Relaxed structures from a DFT study of Ti on In's site in In2O3 (Ia-3); C2-symmetric In site

They can include metastable forms, forms that only their symmetry keeps from distorting, and reference structures, such as a clean host or a free molecule. Many lattices were held, and may come from another functional.

A supercell with the defect (31 In, 48 O and 1 Ti atoms, charge +1), relaxed in r2SCAN:
80
Lattice="0 0 -10.1756 0 10.1756 0 10.1756 0 0" pbc="T T T"
In 0.014 0.017 -10.172
In 2.529 2.874 -10.156
In 2.565 7.983 -10.17
In 5.087 10.167 -10.156
O 6.503 3.736 -9.193
O 1.426 6.479 -9.189
O 8.8 8.835 -9.198
O 3.515 1.223 -9.044
O 9.202 1.426 -8.834
O 0.967 3.684 -8.832
O 6.048 6.519 -8.847
O 4.07 8.813 -8.78
O 6.411 0.975 -8.745
O 3.741 4.072 -8.742
O 8.829 6.065 -8.747
O 1.448 9.306 -8.647
In 0.003 7.63 -7.959
In 5.086 2.537 -7.947
Ti 2.856 0 -7.632
In 7.977 0 -7.632
In 2.205 5.088 -7.632
In 7.286 5.088 -7.631
In 0.003 2.546 -7.304
In 5.086 7.639 -7.317
O 1.449 0.87 -6.616
O 4.07 1.362 -6.484
O 8.829 4.11 -6.516
O 3.741 6.104 -6.522
O 6.411 9.2 -6.518
O 6.048 3.656 -6.416
O 0.968 6.491 -6.431
O 9.202 8.75 -6.43
O 3.515 8.952 -6.22
O 8.801 1.341 -6.065
O 1.427 3.697 -6.074
O 6.504 6.44 -6.07
In 5.088 0.009 -5.107
In 2.566 2.193 -5.093
In 7.642 2.885 -5.086
In 5.092 5.104 -5.079
In 10.174 5.076 -5.083
In 2.529 7.302 -5.108
In 7.628 7.967 -5.079
In 0.014 10.158 -5.092
O 6.52 1.343 -4.126
O 3.665 3.75 -4.119
O 8.749 6.428 -4.116
O 1.44 8.829 -4.106
O 0.986 1.417 -3.778
O 4.101 6.543 -3.76
O 6.039 8.757 -3.757
O 3.754 0.963 -3.682
O 9.208 3.655 -3.746
O 6.431 4.117 -3.658
O 1.341 6.059 -3.668
O 8.835 9.199 -3.659
In 5.094 2.548 -2.887
In 0.004 7.629 -2.876
In 2.215 0 -2.544
In 7.288 0 -2.544
In 2.878 5.088 -2.544
In 7.976 5.088 -2.544
In 0.004 2.546 -2.212
In 5.094 7.628 -2.201
O 8.835 0.977 -1.429
O 1.341 4.116 -1.419
O 6.432 6.058 -1.429
O 3.754 9.213 -1.407
O 6.039 1.418 -1.33
O 4.101 3.633 -1.327
O 9.208 6.521 -1.341
O 0.986 8.758 -1.31
O 1.441 1.347 -0.981
O 8.749 3.748 -0.972
O 3.666 6.426 -0.969
O 6.52 8.832 -0.961
In 7.628 2.209 -0.008
In 5.092 5.072 -0.009
In 10.174 5.1 -0.004
In 7.642 7.29 -0.001

A supercell with the defect (63 In, 96 O and 1 Ti atoms, charge +1), relaxed in r2SCAN:
160
Lattice="-10.1756 -10.1756 0 -10.1756 0 -10.1756 0 -10.1756 -10.1756" pbc="T T T"
In -20.333 -20.335 -20.345
O -11.546 -11.521 -19.378
O -14.296 -13.844 -19.01
O -16.608 -16.293 -18.923
In -13.064 -15.267 -17.806
In -12.366 -10.176 -17.807
In -15.263 -12.722 -17.465
In -10.171 -7.631 -17.476
O -8.724 -9.304 -16.794
O -16.282 -18.987 -16.658
O -16.608 -14.306 -16.696
O -13.907 -11.147 -16.69
O -14.299 -16.701 -16.595
O -11.134 -11.598 -16.608
O -18.93 -16.658 -16.245
O -13.838 -13.92 -16.237
O -11.546 -8.83 -16.237
In -12.714 -17.465 -15.26
In -15.259 -15.26 -15.258
In -17.809 -13.067 -15.264
In -12.718 -12.379 -15.26
In -10.157 -10.192 -15.27
In -7.611 -7.986 -15.269
In -10.177 -5.095 -15.263
O -13.843 -19.008 -14.302
O -16.686 -16.614 -14.297
O -11.601 -13.921 -14.294
O -8.731 -11.517 -14.297
O -13.826 -8.832 -14.293
O -9.193 -8.755 -13.959
O -11.145 -16.692 -13.92
O -16.237 -13.838 -13.918
O -14.29 -11.6 -13.916
O -6.426 -9.216 -13.855
O -11.144 -6.519 -13.922
O -13.917 -16.235 -13.835
O -19.009 -14.297 -13.84
O -8.832 -14.288 -13.841
O -11.511 -11.148 -13.84
In -15.258 -17.805 -13.062
In -10.174 -12.723 -13.062
In -17.464 -15.263 -12.72
In -12.374 -15.263 -12.72
In -13.063 -10.179 -12.717
In -7.968 -10.177 -12.717
In -2.887 -10.172 -12.722
In -12.376 -5.088 -12.72
In -10.174 -17.804 -12.377
In -15.258 -12.722 -12.377
In -5.087 -12.721 -12.375
In -10.173 -7.633 -12.386
O -11.511 -19.379 -11.599
O -8.832 -16.239 -11.598
O -13.917 -14.292 -11.604
O -16.602 -11.135 -11.584
O -6.427 -11.149 -11.6
O -11.524 -9.2 -11.607
O -8.833 -6.054 -11.6
O -11.145 -13.835 -11.519
O -19.368 -11.596 -11.481
O -9.201 -11.598 -11.524
O -14.314 -8.755 -11.503
O -4.115 -8.751 -11.523
O -6.061 -6.514 -11.522
O -11.144 -3.657 -11.517
O -8.753 -8.826 -11.163
O -11.601 -16.606 -11.145
O -16.686 -13.913 -11.142
O -6.513 -13.931 -11.149
O -13.843 -11.519 -11.137
O -3.65 -11.519 -11.147
O -11.602 -6.429 -11.15
In -7.644 -17.481 -10.156
In -15.259 -15.267 -10.181
In -10.175 -15.258 -10.179
In -12.715 -13.062 -10.18
In -17.787 -12.365 -10.17
In -7.63 -12.378 -10.175
In -15.267 -10.184 -10.159
In -10.179 -10.175 -10.178
In -5.085 -10.175 -10.173
In -12.724 -7.969 -10.18
In -2.543 -7.973 -10.179
In -7.633 -7.284 -10.175
In -15.263 -5.101 -10.179
In -10.177 -5.08 -10.177
In -12.714 -2.886 -10.173
O -8.742 -13.923 -9.201
O -11.608 -11.514 -9.201
O -6.513 -8.826 -9.206
O -13.845 -6.441 -9.195
O -3.662 -6.431 -9.203
O -8.754 -3.693 -9.194
O -16.837 -8.958 -9.042
O -9.207 -16.686 -8.832
O -14.3 -13.825 -8.844
O -6.058 -11.6 -8.831
O -16.281 -11.54 -8.78
O -8.835 -11.147 -8.751
O -0.959 -8.754 -8.831
O -11.161 -8.746 -8.834
O -9.205 -6.495 -8.832
O -11.521 -14.289 -8.749
O -13.952 -9.2 -8.745
O -3.732 -9.205 -8.75
O -6.432 -6.046 -8.743
O -11.521 -4.113 -8.747
O -8.724 -0.871 -8.646
In -10.176 -12.721 -7.972
In -5.088 -7.63 -7.973
In -10.171 -2.544 -7.964
In -15.264 -7.641 -7.947
In -7.973 -15.273 -7.633
Ti -17.493 -10.176 -7.632
In -12.383 -10.176 -7.632
In -7.29 -10.176 -7.632
In -7.973 -5.078 -7.63
In -2.888 -5.085 -7.633
In -10.176 -7.63 -7.292
In -5.088 -2.535 -7.315
O -13.952 -11.151 -6.519
O -8.835 -9.204 -6.512
O -11.521 -6.062 -6.514
O -1.345 -6.062 -6.517
O -6.433 -4.058 -6.516
O -9.205 -13.855 -6.432
O -11.161 -11.606 -6.429
O -6.058 -8.752 -6.432
O -4.119 -6.507 -6.429
O -9.208 -3.665 -6.431
O -6.661 -1.218 -6.221
O -6.513 -11.526 -6.057
O -11.608 -8.838 -6.063
O -8.742 -6.428 -6.063
O -3.67 -3.735 -6.068
In -12.724 -12.382 -5.083
In -15.267 -10.167 -5.104
In -10.179 -10.177 -5.085
In -5.085 -10.176 -5.09
In -7.63 -7.973 -5.088
In -2.538 -7.29 -5.091
In -10.175 -5.093 -5.085
In -5.087 -5.075 -5.085
In -7.645 -2.87 -5.107
O -8.752 -11.525 -4.101
O -6.512 -6.42 -4.114
O -1.427 -3.747 -4.114
O -6.071 -3.633 -3.762
O -4.138 -1.42 -3.76
O -11.524 -11.152 -3.657
O -6.427 -9.203 -3.663
O -9.202 -8.753 -3.739
O -3.745 -6.058 -3.661
In -10.173 -12.719 -2.877
In -5.087 -7.631 -2.888
In -7.968 -10.174 -2.546
In -7.296 -5.088 -2.544
O -3.745 -4.118 -1.426
O -6.071 -6.543 -1.326
O -8.731 -8.834 -0.966

A supercell with the defect (31 In, 48 O and 1 Ti atoms, charge +1), relaxed in HSE06:
80
Lattice="0 0 -10.1514 0 10.1514 0 10.1514 0 0" pbc="T T T"
In 0.015 0.019 -10.148
In 2.522 2.868 -10.131
In 2.561 7.965 -10.146
In 5.077 10.14 -10.132
O 6.487 3.726 -9.17
O 1.422 6.466 -9.166
O 8.783 8.814 -9.174
O 3.507 1.218 -9.017
O 9.179 1.422 -8.812
O 0.967 3.678 -8.811
O 6.036 6.502 -8.825
O 4.061 8.79 -8.761
O 6.396 0.974 -8.725
O 3.731 4.059 -8.722
O 8.807 6.052 -8.728
O 1.451 9.286 -8.624
In 5.075 2.531 -7.928
In 0.003 7.61 -7.941
Ti 2.848 0 -7.614
In 7.961 0 -7.614
In 2.199 5.076 -7.614
In 7.267 5.076 -7.613
In 0.003 2.542 -7.286
In 5.075 7.62 -7.3
O 1.452 0.866 -6.602
O 4.062 1.361 -6.467
O 8.806 4.1 -6.499
O 3.731 6.093 -6.505
O 6.396 9.177 -6.502
O 6.036 3.649 -6.402
O 0.967 6.474 -6.417
O 9.179 8.73 -6.415
O 3.507 8.934 -6.21
O 8.784 1.338 -6.053
O 1.422 3.685 -6.061
O 6.487 6.425 -6.057
In 5.078 0.012 -5.095
In 2.561 2.186 -5.081
In 7.625 2.88 -5.074
In 5.08 5.091 -5.067
In 10.15 5.064 -5.071
In 2.522 7.284 -5.096
In 7.61 7.949 -5.067
In 0.015 10.132 -5.079
O 6.505 1.342 -4.114
O 3.658 3.74 -4.107
O 8.729 6.413 -4.104
O 1.436 8.806 -4.094
O 0.986 1.412 -3.77
O 4.09 6.526 -3.752
O 3.746 0.962 -3.673
O 9.185 3.647 -3.737
O 6.417 4.106 -3.651
O 1.339 6.046 -3.66
O 6.026 8.738 -3.748
O 8.814 9.175 -3.651
In 5.082 2.542 -2.88
In 0.004 7.611 -2.87
In 2.21 0 -2.538
In 7.271 0 -2.538
In 2.873 5.076 -2.538
In 7.958 5.076 -2.538
In 0.004 2.54 -2.206
In 5.082 7.61 -2.195
O 8.814 0.977 -1.425
O 1.339 4.105 -1.415
O 6.417 6.046 -1.425
O 3.746 9.19 -1.403
O 6.027 1.412 -1.327
O 4.09 3.626 -1.324
O 9.186 6.505 -1.339
O 0.986 8.74 -1.306
O 1.437 1.345 -0.981
O 8.729 3.739 -0.972
O 3.659 6.412 -0.969
O 6.505 8.809 -0.961
In 7.61 2.203 -0.008
In 5.08 5.06 -0.009
In 10.15 5.088 -0.005
In 7.625 7.271 -0.001

A supercell with the defect (31 In, 48 O and 1 Ti atoms, charge +1), relaxed in PBEsol:
80
Lattice="0 0 -10.1698 0 10.1698 0 10.1698 0 0" pbc="T T T"
In 0.015 0.016 -10.165
In 2.566 7.98 -10.165
In 2.529 2.871 -10.148
In 5.085 10.158 -10.148
O 6.498 3.732 -9.186
O 1.426 6.476 -9.183
O 8.795 8.83 -9.192
O 3.512 1.216 -9.032
O 9.196 1.423 -8.828
O 0.969 3.683 -8.826
O 6.049 6.511 -8.842
O 4.065 8.805 -8.776
O 6.408 0.976 -8.741
O 3.74 4.066 -8.738
O 8.826 6.063 -8.744
O 1.446 9.304 -8.642
In 0.004 7.627 -7.958
In 5.085 2.535 -7.941
Ti 2.851 0 -7.628
In 7.975 0 -7.627
In 2.203 5.085 -7.627
In 7.281 5.085 -7.627
In 0.004 2.543 -7.296
In 5.084 7.635 -7.314
O 1.448 0.866 -6.613
O 4.065 1.364 -6.48
O 8.825 4.107 -6.511
O 3.74 6.104 -6.517
O 6.408 9.194 -6.513
O 6.048 3.658 -6.412
O 0.97 6.486 -6.429
O 9.196 8.747 -6.426
O 3.512 8.954 -6.224
O 8.796 1.34 -6.063
O 1.426 3.694 -6.071
O 6.499 6.438 -6.068
In 5.085 0.011 -5.107
In 2.566 2.19 -5.09
In 7.638 2.886 -5.083
In 0 5.073 -5.081
In 5.09 5.102 -5.076
In 2.529 7.299 -5.107
In 7.624 7.965 -5.077
In 0.015 10.154 -5.089
O 6.515 1.344 -4.122
O 3.666 3.748 -4.115
O 8.746 6.425 -4.113
O 1.439 8.824 -4.104
O 0.988 1.415 -3.775
O 4.098 6.539 -3.759
O 6.036 8.755 -3.756
O 3.753 0.963 -3.681
O 9.203 3.655 -3.743
O 6.429 4.115 -3.658
O 1.342 6.058 -3.669
O 8.831 9.193 -3.659
In 5.092 2.546 -2.886
In 0.005 7.625 -2.878
In 2.213 0 -2.542
In 7.282 0 -2.542
In 2.879 5.085 -2.543
In 7.975 5.085 -2.543
In 0.005 2.544 -2.208
In 5.092 7.624 -2.198
O 8.831 0.977 -1.426
O 1.342 4.112 -1.416
O 6.429 6.055 -1.427
O 3.753 9.207 -1.405
O 6.036 1.414 -1.329
O 4.097 3.632 -1.327
O 9.203 6.516 -1.342
O 0.988 8.755 -1.31
O 1.439 1.345 -0.981
O 8.747 3.745 -0.973
O 3.667 6.422 -0.971
O 6.515 8.826 -0.962
In 7.624 2.205 -0.008
In 0 5.097 -0.004
In 5.09 5.068 -0.009
In 7.638 7.284 -0.001
